Relaxed structures from a DFT study of Er on Si's site in SiC (F-43m)

They can include metastable forms, forms that only their symmetry keeps from distorting, and reference structures, such as a clean host or a free molecule. Many lattices were held, and may come from another functional.

A supercell with the defect (32 C, 1 Er and 31 Si atoms, charge -1), relaxed in r2SCAN:
64
Lattice="0 8.7081 0 -8.7081 0 0 0 0 8.7081" pbc="T T T"
Si -4.354 0.001 0
Er 0 0.001 0
Si -6.502 2.207 0.028
Si -4.354 4.355 0
Si 0 4.355 0
Si -2.205 6.504 0.028
C -3.263 1.089 1.088
C -5.415 3.294 1.091
C -1.088 3.264 1.088
C -7.62 5.446 1.088
C -3.293 5.416 1.091
C -5.445 7.621 1.088
C -7.451 1.258 1.257
C -1.257 7.453 1.257
Si -6.502 0.029 2.206
Si -8.68 2.207 2.206
Si -4.351 2.181 2.18
Si -6.528 4.358 2.18
Si -2.18 4.353 2.18
Si -4.357 6.529 2.18
Si -0.028 6.504 2.205
Si -2.205 8.681 2.205
C -5.415 1.092 3.293
C -1.088 1.089 3.263
C -7.617 3.294 3.293
C -3.267 3.268 3.267
C -5.441 5.443 3.267
C -1.091 5.416 3.293
C -7.62 7.621 3.263
C -3.293 7.618 3.293
Si -4.354 0.001 4.354
Si 0 0.001 4.354
Si -6.528 2.181 4.357
Si -2.18 2.181 4.351
Si -4.354 4.355 4.354
Si 0 4.355 4.354
Si -6.528 6.529 4.351
Si -2.18 6.529 4.357
C -7.62 1.089 5.445
C -3.293 1.092 5.415
C -5.441 3.268 5.441
C -1.091 3.294 5.415
C -7.617 5.416 5.415
C -3.267 5.443 5.441
C -5.415 7.618 5.415
C -1.088 7.621 5.445
Si -2.205 0.029 6.502
Si -4.357 2.181 6.528
Si -0.028 2.207 6.503
Si -6.528 4.353 6.528
Si -2.18 4.358 6.528
Si -8.68 6.504 6.503
Si -4.351 6.529 6.528
Si -6.503 8.681 6.503
C -1.257 1.258 7.451
C -7.451 7.453 7.452
C -5.445 1.089 7.62
C -7.62 3.264 7.62
C -3.293 3.294 7.617
C -5.415 5.416 7.617
C -1.088 5.446 7.62
C -3.263 7.621 7.62
Si -2.205 2.207 8.68
Si -6.502 6.504 8.68

A supercell with the defect (108 C, 1 Er and 107 Si atoms, charge -1), relaxed in r2SCAN:
216
Lattice="0 13.0622 0 -13.0622 0 0 0 0 13.0622" pbc="T T T"
Si -8.712 0 0
Si -4.35 0 0
Si -10.85 2.212 0.031
Si -6.531 2.179 0
Si -8.69 4.372 0.002
Si 0 4.35 0
Si -10.884 6.531 0
Si -6.531 6.531 0
Si -2.178 6.531 0
Si -4.371 8.691 0.002
Si 0 8.712 0
Si -6.531 10.884 0
Si -2.21 10.852 0.03
C -7.619 1.09 1.09
C -3.265 1.088 1.088
C -9.755 3.307 1.093
C -5.446 3.269 1.091
C -1.089 3.264 1.089
C -11.972 5.443 1.09
C -3.27 5.445 1.091
C -7.609 5.453 1.091
C -9.793 7.616 1.091
C -5.453 7.609 1.091
C -1.09 7.619 1.09
C -11.974 9.797 1.088
C -7.617 9.793 1.091
C -3.306 9.756 1.093
C -9.798 11.974 1.089
C -5.443 11.972 1.09
C -11.798 1.264 1.266
C -1.261 11.801 1.261
Si -10.851 0.029 2.212
Si -6.531 0 2.178
Si -13.033 2.211 2.212
Si -8.7 2.185 2.185
Si -4.353 2.176 2.176
Si -10.877 4.363 2.185
Si -6.53 4.357 2.18
Si -2.176 4.353 2.176
Si -8.705 6.532 2.18
Si -4.357 6.53 2.18
Si 0 6.531 2.178
Si -10.886 8.709 2.176
Si -6.532 8.705 2.18
Si -2.185 8.7 2.185
Si -8.709 10.886 2.176
Si -4.362 10.878 2.185
Si -0.03 10.852 2.21
Si -2.21 13.033 2.21
C -9.755 1.093 3.307
C -5.446 1.091 3.27
C -1.088 1.088 3.265
C -11.97 3.307 3.307
C -7.613 3.272 3.272
C -3.267 3.266 3.267
C -9.79 5.449 3.272
C -5.443 5.443 3.269
C -1.091 5.445 3.27
C -11.972 7.616 3.27
C -7.619 7.619 3.269
C -3.272 7.613 3.272
C -9.796 9.795 3.267
C -5.449 9.79 3.272
C -1.093 9.756 3.306
C -11.974 11.974 3.265
C -7.617 11.971 3.27
C -3.306 11.97 3.306
Si -8.69 0.002 4.372
Si 0 0 4.35
Si -10.877 2.185 4.362
Si -6.53 2.18 4.357
Si -2.176 2.176 4.353
Si -13.06 4.372 4.372
Si -8.705 4.357 4.357
Si -4.354 4.354 4.354
Si -10.882 6.532 4.357
Si -6.531 6.531 4.355
Si -2.18 6.53 4.357
Si -8.708 8.708 4.354
Si -4.357 8.705 4.357
Si -0.002 8.691 4.371
Si -10.886 10.886 4.353
Si -6.532 10.883 4.357
Si -2.185 10.878 4.362
Si -4.371 13.06 4.371
C -11.972 1.09 5.443
C -3.27 1.091 5.446
C -9.79 3.272 5.449
C -5.443 3.269 5.443
C -1.091 3.269 5.446
C -7.618 5.444 5.445
C -3.269 5.443 5.443
C -9.793 7.619 5.443
C -5.444 7.618 5.444
C -11.972 9.792 5.446
C -7.619 9.793 5.443
C -3.272 9.79 5.449
C -9.793 11.971 5.446
C -1.09 11.972 5.443
C -7.609 1.091 5.453
C -11.971 5.453 5.453
C -1.091 7.609 5.453
C -5.453 11.971 5.453
Si -10.884 0 6.531
Si -6.531 0 6.531
Si -2.178 0 6.531
Si -8.705 2.18 6.532
Si -4.357 2.18 6.53
Si 0 2.179 6.531
Si -10.882 4.357 6.532
Si -6.531 4.356 6.531
Si -2.18 4.357 6.53
Si -8.707 6.531 6.531
Si -4.355 6.531 6.531
Si 0 6.531 6.531
Si -10.882 8.705 6.53
Si -6.531 8.707 6.531
Si -2.18 8.705 6.532
Si -8.705 10.883 6.53
Si -4.357 10.883 6.532
Si 0 10.884 6.531
C -9.793 1.091 7.617
C -5.453 1.091 7.609
C -1.09 1.09 7.619
C -11.972 3.269 7.617
C -7.62 3.269 7.62
C -3.272 3.272 7.613
C -9.794 5.443 7.62
C -5.445 5.444 7.618
C -1.091 5.453 7.609
C -11.971 7.609 7.609
C -7.618 7.618 7.618
C -3.269 7.619 7.619
C -9.79 9.79 7.613
C -5.443 9.793 7.619
C -1.091 9.793 7.617
C -11.972 11.972 7.619
C -7.609 11.971 7.609
C -3.27 11.971 7.617
Si -4.372 0.002 8.69
Si 0 0 8.712
Si -10.886 2.176 8.71
Si -6.532 2.18 8.705
Si -2.185 2.185 8.7
Si -8.708 4.354 8.708
Si -4.357 4.357 8.705
Si -0.002 4.372 8.69
Si -10.882 6.53 8.705
Si -6.531 6.531 8.707
Si -2.18 6.532 8.705
Si -13.06 8.69 8.69
Si -8.705 8.705 8.705
Si -4.354 8.708 8.708
Si -10.877 10.877 8.7
Si -6.53 10.883 8.705
Si -2.176 10.886 8.709
Si -8.69 13.06 8.69
C -11.975 1.088 9.798
C -7.617 1.091 9.793
C -3.307 1.093 9.755
C -9.796 3.266 9.796
C -5.449 3.272 9.79
C -1.093 3.307 9.755
C -11.972 5.445 9.793
C -7.62 5.443 9.794
C -3.272 5.449 9.79
C -9.79 7.613 9.79
C -5.443 7.619 9.793
C -1.091 7.616 9.793
C -11.97 9.755 9.755
C -7.613 9.79 9.79
C -3.267 9.795 9.796
C -9.755 11.969 9.755
C -5.446 11.971 9.793
C -1.089 11.974 9.798
Si -6.531 0 10.884
Si -2.212 0.029 10.851
Si -8.71 2.176 10.886
Si -4.362 2.185 10.877
Si -0.031 2.212 10.85
Si -10.886 4.353 10.886
Si -6.532 4.357 10.882
Si -2.185 4.363 10.877
Si -8.705 6.53 10.882
Si -4.357 6.532 10.882
Si 0 6.531 10.884
Si -10.877 8.7 10.877
Si -6.53 8.705 10.882
Si -2.176 8.709 10.886
Si -13.033 10.85 10.851
Si -8.7 10.877 10.877
Si -4.353 10.886 10.886
Si -10.85 13.032 10.85
C -1.266 1.264 11.798
C -11.798 11.796 11.798
C -9.798 1.088 11.975
C -5.443 1.09 11.972
C -11.975 3.264 11.975
C -7.617 3.269 11.972
C -3.307 3.307 11.97
C -9.793 5.445 11.972
C -1.09 5.443 11.972
C -5.453 5.453 11.971
C -11.972 7.619 11.972
C -7.609 7.609 11.971
C -3.27 7.616 11.972
C -9.755 9.755 11.97
C -5.446 9.792 11.972
C -1.088 9.797 11.974
C -7.619 11.972 11.972
C -3.265 11.974 11.974
Si -2.212 2.211 13.033
Si -10.851 10.85 13.033
Er -13.058 0.005 13.058
Si -4.372 4.372 13.06
Si -8.69 8.69 13.06

A supercell with the defect (32 C, 1 Er and 31 Si atoms, charge -1), relaxed in HSE06 with r2SCAN's correction to the forces for the k-mesh:
64
Lattice="0 8.6873 0 -8.6873 0 0 0 0 8.6873" pbc="T T T"
Si -6.485 2.202 0.026
Si -4.343 4.345 -0.001
Si -2.2 6.487 0.026
C -3.256 1.085 1.087
C -5.403 3.284 1.089
C -1.087 3.254 1.087
C -7.602 5.431 1.087
C -3.286 5.401 1.089
C -5.433 7.601 1.087
C -7.434 1.253 1.255
C -1.255 7.433 1.255
Si -6.485 0.028 2.201
Si -8.659 2.202 2.201
Si -4.341 2.176 2.174
Si -6.512 4.347 2.174
Si -2.174 4.342 2.174
Si -4.345 6.514 2.174
Si -0.026 6.487 2.2
Si -2.2 8.661 2.2
C -5.403 1.088 3.286
C -1.087 1.085 3.256
C -7.6 3.284 3.286
C -3.26 3.258 3.26
C -5.429 5.428 3.26
C -1.089 5.401 3.286
C -7.602 7.601 3.256
C -3.286 7.598 3.286
Si -8.686 0.001 4.343
Si -4.343 0.001 4.343
Si -6.512 2.175 4.345
Si -2.174 2.176 4.341
Si -4.343 4.345 4.343
Si 0.001 4.345 4.343
Si -6.512 6.514 4.341
Si -2.174 6.514 4.345
C -7.602 1.085 5.433
C -3.286 1.088 5.403
C -5.429 3.258 5.429
C -1.089 3.284 5.403
C -7.6 5.401 5.403
C -3.26 5.428 5.429
C -5.403 7.598 5.403
C -1.087 7.601 5.433
Si -2.201 0.028 6.485
Si -4.345 2.175 6.512
Si -0.026 2.202 6.485
Si -6.512 4.342 6.512
Si -2.174 4.347 6.512
Si -8.659 6.487 6.485
Si -4.341 6.514 6.512
Si -6.485 8.661 6.485
C -1.255 1.253 7.434
C -7.434 7.432 7.434
C -5.433 1.085 7.602
C -7.602 3.254 7.602
C -3.286 3.284 7.6
C -5.403 5.401 7.6
C -1.087 5.431 7.602
C -3.256 7.601 7.602
Er -8.686 0.001 8.686
Si -4.343 0.001 8.686
Si -2.201 2.202 8.659
Si -8.686 4.345 8.686
Si -6.485 6.487 8.659

A supercell with the defect (32 C, 1 Er and 31 Si atoms, charge -1), relaxed in PBEsol with r2SCAN's correction to the forces for the k-mesh:
64
Lattice="0 8.7165 0 -8.7165 0 0 0 0 8.7165" pbc="T T T"
Si -4.358 0.001 -0.001
Si -6.507 2.209 0.023
Si 0.001 4.359 -0.001
Si -2.206 6.511 0.023
C -3.268 1.089 1.091
C -5.422 3.294 1.093
C -1.091 3.265 1.091
C -7.628 5.448 1.091
C -3.295 5.421 1.092
C -5.451 7.626 1.091
C -7.461 1.256 1.259
C -1.254 7.462 1.254
Si -6.508 0.023 2.207
Si -8.693 2.208 2.207
Si -4.356 2.183 2.181
Si -6.534 4.36 2.181
Si -2.181 4.358 2.181
Si -4.358 6.536 2.181
Si -0.023 6.511 2.206
Si -2.206 8.694 2.206
C -5.422 1.09 3.297
C -1.091 1.089 3.268
C -7.626 3.294 3.297
C -3.271 3.269 3.271
C -5.448 5.446 3.271
C -1.092 5.421 3.295
C -7.628 7.626 3.268
C -3.295 7.624 3.295
Si -4.357 0.001 4.357
Si 0.001 0.001 4.358
Si -6.534 2.183 4.359
Si -2.181 2.183 4.356
Si -8.715 4.359 4.357
Si -4.357 4.359 4.357
Si -6.534 6.535 4.356
Si -2.181 6.536 4.358
C -3.297 1.09 5.422
C -5.448 3.269 5.448
C -1.093 3.294 5.422
C -7.626 5.42 5.422
C -3.271 5.446 5.448
C -5.422 7.624 5.422
C -7.628 1.088 5.451
C -1.091 7.626 5.451
Si -2.207 0.023 6.508
Si -4.359 2.183 6.534
Si -0.023 2.209 6.507
Si -6.534 4.358 6.534
Si -2.181 4.36 6.534
Si -8.693 6.509 6.508
Si -4.356 6.535 6.534
Si -6.507 8.693 6.507
C -1.259 1.256 7.461
C -7.461 7.457 7.461
C -5.451 1.088 7.628
C -7.628 3.265 7.628
C -3.297 3.294 7.626
C -5.422 5.42 7.626
C -1.091 5.448 7.628
C -3.268 7.626 7.628
Er -8.712 0.005 8.712
Si -2.207 2.208 8.693
Si -4.357 4.359 8.715
Si -6.508 6.509 8.693
